Relaxed structures: TiTaMoAl

Films of TiTaMoAl with (110) faces were cut to different thicknesses. Each has the bulk's composition, and bare surfaces. The in-plane lattice was held at the bulk's, and all atoms relaxed.

The (110) surface of TiTaMoAl (P4mm), 4.6 Å film, relaxed in r2SCAN:
8
Lattice="6.1057 0 0 0 4.6313 0 0 0 15.2984" pbc="T T F"
Al 1.58 0 6.08
Mo 4.641 0 6.471
Ti 0.066 2.316 6.749
Ta 3.127 2.316 6.762
Ti 0.066 0 8.549
Ta 3.127 0 8.536
Mo 4.641 2.316 8.828
Al 1.58 2.316 9.219

The (110) surface of TiTaMoAl (P4mm), 4.6 Å film, relaxed in PBEsol:
8
Lattice="6.0774 0 0 0 4.5969 0 0 0 15.2984" pbc="T T F"
Al 1.565 0 6.101
Mo 4.628 0 6.499
Ti 0.061 2.298 6.746
Ta 3.115 2.298 6.759
Ta 3.115 0 8.539
Ti 0.061 0 8.553
Mo 4.628 2.298 8.799
Al 1.565 2.298 9.197

The (110) surface of TiTaMoAl (P4mm), 6.9 Å film, relaxed in r2SCAN:
12
Lattice="6.1057 0 0 0 4.6313 0 0 0 17.5968" pbc="T T F"
Al 1.589 0 6.353
Mo 4.629 0 6.532
Ta 3.218 2.316 6.57
Ti 6.064 2.316 6.55
Ti 0.019 0 8.798
Ta 3.189 0 8.798
Al 1.577 2.316 8.798
Mo 4.664 2.316 8.798
Ta 3.218 2.316 11.027
Ti 6.064 2.316 11.046
Mo 4.629 0 11.065
Al 1.589 0 11.243

The (110) surface of TiTaMoAl (P4mm), 6.9 Å film, relaxed in PBEsol:
12
Lattice="6.0774 0 0 0 4.5969 0 0 0 17.5968" pbc="T T F"
Al 1.578 0 6.356
Mo 4.615 0 6.56
Ta 3.208 2.298 6.59
Ti 6.032 2.298 6.571
Ti 0.024 0 8.798
Ta 3.166 0 8.798
Al 1.559 2.298 8.798
Mo 4.646 2.298 8.798
Mo 4.615 0 11.037
Ta 3.208 2.298 11.007
Ti 6.032 2.298 11.026
Al 1.578 0 11.24

The (110) surface of TiTaMoAl (P4mm), 9.2 Å film, relaxed in r2SCAN:
16
Lattice="6.1057 0 0 0 4.6313 0 0 0 19.8952" pbc="T T F"
Al 1.589 0 6.197
Mo 4.608 0 6.494
Ti 0.001 2.316 6.604
Ta 3.159 2.316 6.648
Ti 0.019 0 8.708
Ta 3.197 0 8.703
Mo 4.681 2.316 8.813
Al 1.572 2.316 8.898
Al 1.572 0 10.997
Mo 4.681 0 11.082
Ti 0.019 2.316 11.187
Ta 3.197 2.316 11.192
Ta 3.159 0 13.247
Ti 0.001 0 13.291
Mo 4.608 2.316 13.401
Al 1.589 2.316 13.698

The (110) surface of TiTaMoAl (P4mm), 9.2 Å film, relaxed in PBEsol:
16
Lattice="6.0774 0 0 0 4.5969 0 0 0 19.8952" pbc="T T F"
Al 1.577 0 6.223
Mo 4.597 0 6.532
Ti 6.069 2.298 6.629
Ta 3.156 2.298 6.669
Ti 0.019 0 8.716
Ta 3.177 0 8.718
Mo 4.663 2.298 8.823
Al 1.556 2.298 8.895
Al 1.556 0 11
Mo 4.663 0 11.072
Ti 0.019 2.298 11.179
Ta 3.177 2.298 11.178
Ta 3.156 0 13.226
Ti 6.069 0 13.267
Mo 4.597 2.298 13.363
Al 1.577 2.298 13.672

The (110) surface of TiTaMoAl (P4mm), 11.5 Å film, relaxed in r2SCAN:
20
Lattice="6.1057 0 0 0 4.6313 0 0 0 22.1936" pbc="T T F"
Al 1.581 0 6.255
Mo 4.614 0 6.499
Ta 3.177 2.316 6.607
Ti 6.088 2.316 6.579
Ti 0.021 0 8.749
Ta 3.18 0 8.732
Al 1.573 2.316 8.835
Mo 4.67 2.316 8.791
Al 1.587 0 11.097
Mo 4.667 0 11.097
Ta 3.214 2.316 11.097
Ti 6.103 2.316 11.097
Ti 0.021 0 13.444
Al 1.573 2.316 13.359
Mo 4.67 2.316 13.403
Ta 3.18 0 13.462
Ta 3.177 2.316 15.587
Ti 6.088 2.316 15.615
Mo 4.614 0 15.695
Al 1.581 0 15.938

The (110) surface of TiTaMoAl (P4mm), 11.5 Å film, relaxed in PBEsol:
20
Lattice="6.0774 0 0 0 4.5969 0 0 0 22.1936" pbc="T T F"
Al 1.571 0 6.284
Mo 4.603 0 6.544
Ta 3.174 2.298 6.634
Ti 6.051 2.298 6.607
Ti 0.021 0 8.765
Ta 3.163 0 8.752
Al 1.558 2.298 8.844
Mo 4.653 2.298 8.808
Al 1.572 0 11.097
Mo 4.649 0 11.097
Ta 3.199 2.298 11.097
Ti 6.069 2.298 11.097
Al 1.558 2.298 13.35
Ti 0.021 0 13.429
Ta 3.163 0 13.442
Mo 4.653 2.298 13.385
Mo 4.603 0 15.65
Ta 3.174 2.298 15.559
Ti 6.051 2.298 15.587
Al 1.571 0 15.91
